Relaxed structures: Cd3S2Se

The amount of Cl in Cd3S2Se was varied, by putting it in place of one Se atom (site 2 of 2) in cells of 36 and 24 atoms. In each cell the atoms and the lattice relaxed.

Cd3S2Se (P3m1), relaxed in PBEsol (VASP):
{"group": "P3m1", "cell": {"a": 4.182, "c": 20.519}, "sites": [["Cd", "1a", 0, 0, 0.5045], ["Cd", "1a", 0, 0, 0.9908], ["Cd", "1b", "1/3", "2/3", 0.167], ["Cd", "1b", "1/3", "2/3", 0.6666], ["Cd", "1c", "2/3", "1/3", 0.3428], ["Cd", "1c", "2/3", "1/3", 0.8287], ["S", "1a", 0, 0, 0.6278], ["S", "1b", "1/3", "2/3", 0.7899], ["S", "1c", "2/3", "1/3", 0.4657], ["S", "1c", "2/3", "1/3", 0.952], ["Se", "1a", 0, 0, 0.1192], ["Se", "1b", "1/3", "2/3", 0.2949]]}

Cl substituting for Se (site 2 of 2) in Cd3S2Se (P3m1), 16.7% Cl, relaxed in PBEsol (VASP):
{"group": "P31m", "cell": {"a": 7.257, "c": 20.644}, "sites": [["Cd", "1a", 0, 0, 0.3326], ["Cd", "1a", 0, 0, 0.8415], ["Cd", "2b", "1/3", "2/3", 0.332], ["Cd", "2b", "1/3", "2/3", 0.8346], ["Cd", "3c", 0, 0.333, 0.1715], ["Cd", "3c", 0, 0.346, 0.6538], ["Cd", "3c", 0, 0.663, 0.4932], ["Cd", "3c", 0, 0.6664, 0.0114], ["Cl", "1a", 0, 0, 0.7063], ["S", "1a", 0, 0, 0.2099], ["S", "2b", "1/3", "2/3", 0.2095], ["S", "3c", 0, 0.3294, 0.5336], ["S", "3c", 0, 0.3331, 0.0483], ["S", "3c", 0, 0.6662, 0.3712], ["Se", "2b", "1/3", "2/3", 0.7066], ["Se", "3c", 0, 0.664, 0.8818]]}

Cl substituting for Se (site 2 of 2) in Cd3S2Se (P3m1), 25% Cl, spin-polarized, relaxed in PBEsol (VASP):
24
Lattice="4.184 0 0 -2.092 3.6235 0 0 0 41.454" pbc="T T T"
Se 0 0 2.315
Cd 0 2.416 3.236
Cl 0 2.416 5.841
Cd 2.092 1.208 7.264
S 2.092 1.208 9.812
Cd 0 0 10.642
S 0 0 13.159
Cd 0 2.416 13.969
S 0 2.416 16.491
Cd 2.092 1.208 17.295
S 2.092 1.208 19.821
Cd 0 0 20.619
Se 0 0 23.255
Cd 0 2.416 24.232
Se 0 2.416 26.861
Cd 2.092 1.208 27.836
S 2.092 1.208 30.366
Cd 0 0 31.147
S 0 0 33.69
Cd 0 2.416 34.464
S 0 2.416 37.014
Cd 2.092 1.208 37.781
S 2.092 1.208 40.338
Cd 0 0 41.09
